Orthorhombic EuMnIn4 from first principles

The starting structure is that of NdCoAl4 (Pmma), with Nd replaced by Eu, Al replaced by In, and Co replaced by Mn.

Method
VASP relaxed the atoms and the lattice in PBE+U, with PBE PAW potentials (Mn_pv, In_d, Eu), a 520 eV cutoff, Gaussian smearing of 0.1 eV, U = 6 eV on Eu f and 3×6×4 k-points along the computed cell's own vectors. The spins are collinear and spin–orbit coupling is left out, so no moment has an orbital part. An atom's moment is the part within a sphere round it, so the atoms' moments needn't add up to the cell's. In a test, such moments on V to Ni lay typically 0.2 to 0.4 μB from measured ordered moments. In a test, a search of spin orders like the one below ended with antiparallel spins for three in four known antiferromagnets, and with parallel ones for seven in eight ferromagnets.

Computing times, on virtual CPUs of a shared server
Method | k-points | Work | Runs | Total CPU time
PBE+U (VASP) | 3×6×4 | 1 cell of 12 atoms, relaxed | 5 | 39 h
A total includes any relaxation, mostly from another method's geometry, and further runs for band edges, spin states, other properties or references, whose cells and meshes can differ.

The PBE+U formation energy is against the pure elements, each relaxed by the same method, and has no fitted corrections. In a test on known compounds, such values lay typically 0.05 eV per atom from measured enthalpies, and over 0.18 in one case of ten. It doesn't show whether the crystal is stable against other compounds.

Structure
The crystal is orthorhombic, Pmma (No. 51), with a = 8.691 Å, b = 4.435 Å, c = 7.791 Å. These and the sites are of the conventional cell, and the computed one has 12 atoms.

Element | Site | Position | Spin moment in PBE+U (μB)
Mn | 2e | 1/4, 0, 0.1979 | −3.07
In | 2a | 0, 0, 0 | 0.07
In | 2f | 3/4, 1/2, 0.0573 | 0.03
In | 4j | 0.0652, 1/2, 0.3123 | 0.05
Eu | 2e | 1/4, 0, 0.6144 | 6.77

Results
Net spin moment of the 12-atom cell: PBE+U gives 8.67 μB
Formation energy: PBE+U gives −0.138 eV/atom
Volume: PBE+U gives 25.03 Å³ per atom

In PBE+U the state given has antiparallel spins that don't cancel, and no gap or one of under 0.1 eV. Its spins started with sizes of 4 μB on Mn and 7 μB on Eu. The crystal was first relaxed from a start with the spin of Eu opposed to those of the 3d metals, and two other patterns of signs were then tried at that geometry. The first state is the one given. The nearest other had antiparallel spins that cancel, and lay 19 meV per atom of Eu or Mn above it. An order that wasn't tried may lie lower. The relaxation kept the symmetry of the atoms and their starting spins. Any distortions of under 0.02 Å were then averaged out.